Relaxed structures: Cd2ZnSSe2

A uniaxial stress strained Cd2ZnSSe2 along [100]. Positive strain is tensile. Indices refer to the conventional cell of the ordered crystal (Cmc21). The atoms and the rest of the lattice relaxed, so that the only stress is the imposed one.

Cd2ZnSSe2 (Cmc21), relaxed in HSE06 (VASP):
{"group": "Cmc2_1", "cell": {"a": 12.601, "b": 7.225, "c": 6.766}, "sites": [["Cd", "8b", 0.1592, 0.1749, 0.0001], ["S", "4a", 0, 0.3549, 0.8661], ["Se", "8b", 0.1563, 0.1787, 0.3929], ["Zn", "4a", 0, 0.3509, 0.5159]]}

Cd2ZnSSe2 (Cmc21), relaxed in PBEsol (VASP):
{"group": "Cmc2_1", "cell": {"a": 12.466, "b": 7.152, "c": 6.703}, "sites": [["Cd", "8b", 0.1589, 0.1753, 0], ["S", "4a", 0, 0.356, 0.865], ["Se", "8b", 0.1559, 0.179, 0.3932], ["Zn", "4a", 0, 0.3517, 0.5165]]}

Cd2ZnSSe2 (Cmc21), -2.4% uniaxial strain along [100], relaxed in HSE06 (VASP):
{"group": "Cmc2_1", "cell": {"a": 12.299, "b": 7.301, "c": 6.801}, "sites": [["Cd", "8b", 0.1588, 0.1751, 0.9984], ["S", "4a", 0, 0.3596, 0.1354], ["Se", "8b", 0.1561, 0.1736, 0.6082], ["Zn", "4a", 0, 0.3505, 0.4834]]}

Cd2ZnSSe2 (Cmc21), -2.4% uniaxial strain along [100], relaxed in PBEsol (VASP):
{"group": "Cmc2_1", "cell": {"a": 12.166, "b": 7.231, "c": 6.738}, "sites": [["Cd", "8b", 0.1582, 0.1755, 0.9984], ["S", "4a", 0, 0.3612, 0.1367], ["Se", "8b", 0.1557, 0.1737, 0.6078], ["Zn", "4a", 0, 0.3512, 0.4829]]}

Cd2ZnSSe2 (Cmc21), -2.4% uniaxial strain along [100], relaxed in r2SCAN (VASP):
{"group": "Cmc2_1", "cell": {"a": 12.272, "b": 7.282, "c": 6.777}, "sites": [["Cd", "8b", 0.1582, 0.1763, 0.9987], ["S", "4a", 0, 0.3627, 0.137], ["Se", "8b", 0.1556, 0.1735, 0.6073], ["Zn", "4a", 0, 0.3494, 0.4831]]}

Cd2ZnSSe2 (Cmc21), -1.2% uniaxial strain along [100], relaxed in HSE06 (VASP):
{"group": "Cmc2_1", "cell": {"a": 12.45, "b": 7.264, "c": 6.784}, "sites": [["Cd", "8b", 0.159, 0.175, 0.9992], ["S", "4a", 0, 0.3573, 0.1346], ["Se", "8b", 0.1562, 0.1761, 0.6076], ["Zn", "4a", 0, 0.3507, 0.4837]]}

Cd2ZnSSe2 (Cmc21), -1.2% uniaxial strain along [100], relaxed in PBEsol (VASP):
{"group": "Cmc2_1", "cell": {"a": 12.316, "b": 7.192, "c": 6.721}, "sites": [["Cd", "8b", 0.1586, 0.1753, 0.9992], ["S", "4a", 0, 0.3585, 0.1358], ["Se", "8b", 0.1557, 0.1764, 0.6073], ["Zn", "4a", 0, 0.3516, 0.4831]]}

Cd2ZnSSe2 (Cmc21), -1.2% uniaxial strain along [100], relaxed in r2SCAN (VASP):
{"group": "Cmc2_1", "cell": {"a": 12.423, "b": 7.244, "c": 6.759}, "sites": [["Cd", "8b", 0.1585, 0.1764, 0.9995], ["S", "4a", 0, 0.3603, 0.1361], ["Se", "8b", 0.1557, 0.1759, 0.6067], ["Zn", "4a", 0, 0.3494, 0.4834]]}

Cd2ZnSSe2 (Cmc21), +1.2% uniaxial strain along [100], relaxed in HSE06 (VASP):
{"group": "Cmc2_1", "cell": {"a": 12.753, "b": 7.185, "c": 6.748}, "sites": [["Cd", "8b", 0.1594, 0.1744, 0.9993], ["S", "4a", 0, 0.3522, 0.867], ["Se", "8b", 0.1565, 0.1815, 0.3934], ["Zn", "4a", 0, 0.3512, 0.5157]]}

Cd2ZnSSe2 (Cmc21), +1.2% uniaxial strain along [100], relaxed in PBEsol (VASP):
{"group": "Cmc2_1", "cell": {"a": 12.615, "b": 7.111, "c": 6.684}, "sites": [["Cd", "8b", 0.1591, 0.1751, 0.9992], ["S", "4a", 0, 0.3533, 0.8658], ["Se", "8b", 0.156, 0.1818, 0.3938], ["Zn", "4a", 0, 0.352, 0.5162]]}

Cd2ZnSSe2 (Cmc21), +1.2% uniaxial strain along [100], relaxed in r2SCAN (VASP):
{"group": "Cmc2_1", "cell": {"a": 12.725, "b": 7.164, "c": 6.723}, "sites": [["Cd", "8b", 0.1592, 0.1751, 0.9987], ["S", "4a", 0, 0.3542, 0.8657], ["Se", "8b", 0.1557, 0.1823, 0.3943], ["Zn", "4a", 0, 0.3515, 0.5164]]}

Cd2ZnSSe2 (Cmc21), +2.4% uniaxial strain along [100], relaxed in HSE06 (VASP):
{"group": "Cmc2_1", "cell": {"a": 12.904, "b": 7.145, "c": 6.729}, "sites": [["Cd", "8b", 0.1595, 0.1741, 0.9986], ["S", "4a", 0, 0.3496, 0.8675], ["Se", "8b", 0.1566, 0.1843, 0.3939], ["Zn", "4a", 0, 0.3518, 0.5153]]}

Cd2ZnSSe2 (Cmc21), +2.4% uniaxial strain along [100], relaxed in PBEsol (VASP):
{"group": "Cmc2_1", "cell": {"a": 12.765, "b": 7.07, "c": 6.665}, "sites": [["Cd", "8b", 0.1592, 0.1746, 0.9985], ["S", "4a", 0, 0.3505, 0.8665], ["Se", "8b", 0.1562, 0.1849, 0.3943], ["Zn", "4a", 0, 0.3525, 0.5159]]}

Cd2ZnSSe2 (Cmc21), +2.4% uniaxial strain along [100], relaxed in r2SCAN (VASP):
{"group": "Cmc2_1", "cell": {"a": 12.875, "b": 7.122, "c": 6.704}, "sites": [["Cd", "8b", 0.1593, 0.175, 0.998], ["S", "4a", 0, 0.3515, 0.8665], ["Se", "8b", 0.1559, 0.185, 0.3947], ["Zn", "4a", 0, 0.3517, 0.5162]]}

Cd2ZnSSe2 (Cmc21), +2.4% uniaxial strain along [100], other dimensions held, relaxed in HSE06 (VASP):
{"group": "Cmc2_1", "cell": {"a": 12.904, "b": 7.225, "c": 6.766}, "sites": [["Cd", "8b", 0.1595, 0.1744, 0.9988], ["S", "4a", 0, 0.3513, 0.8676], ["Se", "8b", 0.1565, 0.1821, 0.3938], ["Zn", "4a", 0, 0.3514, 0.515]]}

Cd2ZnSSe2 (Cmc21), +2.4% uniaxial strain along [100], other dimensions held, relaxed in PBEsol (VASP):
{"group": "Cmc2_1", "cell": {"a": 12.765, "b": 7.152, "c": 6.703}, "sites": [["Cd", "8b", 0.1592, 0.1746, 0.9987], ["S", "4a", 0, 0.3522, 0.8665], ["Se", "8b", 0.1562, 0.1828, 0.3942], ["Zn", "4a", 0, 0.3523, 0.5156]]}

Cd2ZnSSe2 (Cmc21), +2.4% uniaxial strain along [100], other dimensions held, relaxed in r2SCAN (VASP):
{"group": "Cmc2_1", "cell": {"a": 12.875, "b": 7.205, "c": 6.741}, "sites": [["Cd", "8b", 0.1593, 0.175, 0.9981], ["S", "4a", 0, 0.3533, 0.8666], ["Se", "8b", 0.1558, 0.1829, 0.3947], ["Zn", "4a", 0, 0.3515, 0.516]]}
